Cubic LaY3S4 from first principles

LaY3S4 was modelled from LaS (Fm-3m) by replacing 75% of the La by Y in an ordered pattern.

VASP relaxed the cell in PBEsol, with PBE PAW potentials (S, Y_sv, La), a 450 eV cutoff, Gaussian smearing of 0.1 eV. A copy was also relaxed with the machine-learned potential PET-OMAD-S.

Computing times, on virtual CPUs of a shared server
Method | k-points | One run
PBEsol (VASP) | 7×7×7 | 93 s on 1 CPU
PET-OMAD-S | n/a | under 1 s on 1 CPU
One run is the wall time to compute the 8-atom cell from scratch, at fixed geometry with those k-points, plus any analysis of its bands, orbitals and charges, which differs between methods.

The formation energy's elemental references include the S8 molecule. The thermal expansion is from quasi-harmonic theory to first order, for the perfect crystal. Against 85 measured crystals, PBEsol's mean coefficient was typically 8% off in insulators and 12% in metals, mostly too low, and one time in ten a quarter off or more. The phonons were computed in supercells, with k-meshes of their own and a smearing of 0.3 eV. The learned potential's expansion is only a rough guide: typically 10% off PBEsol's, and at times a third or more. A metal's electrons add a small part, which the learned potential leaves out. The heat capacity is that of harmonic phonons and any free electrons at the static lattice, with the work of expansion. Against 97 measured crystals, PBEsol's heat capacity was typically 1.5% off, and one time in ten 5% or more.

The crystal is cubic (Pm-3m). Its primitive cell in JSON:
{"lattice_angstrom": [[5.5575, 0.0, 0.0], [0.0, 5.5575, 0.0], [0.0, 0.0, 5.5575]], "species": ["S", "S", "S", "S", "Y", "Y", "Y", "La"], "fractional": [[0.5, 0.5, 0.5], [0.5, 0.0, 0.0], [0.0, 0.5, 0.0], [0.0, 0.0, 0.5], [0.0, 0.0, 0.0], [0.0, 0.5, 0.5], [0.5, 0.0, 0.5], [0.5, 0.5, 0.0]]}

Property | PBEsol | PET-OMAD-S
Formation energy (eV/atom) | −2.130 | −2.099
Volume per atom (Å³) | 21.46 | 21.46
Mean linear thermal expansion coefficient at 300 K (10⁻⁶/K) | 11.1 | 12.0
Heat capacity at constant pressure at 300 K (J/(K·mol of atoms)) | 23.7 | 23.5

It has no band gap in PBEsol, and the states at the Fermi level are mainly Y d.

At 0 K, PBEsol finds no imaginary vibration at the zone centre. Its PBEsol energy of mixing from LaS and YS in the Fm-3m structure is +38 meV/atom.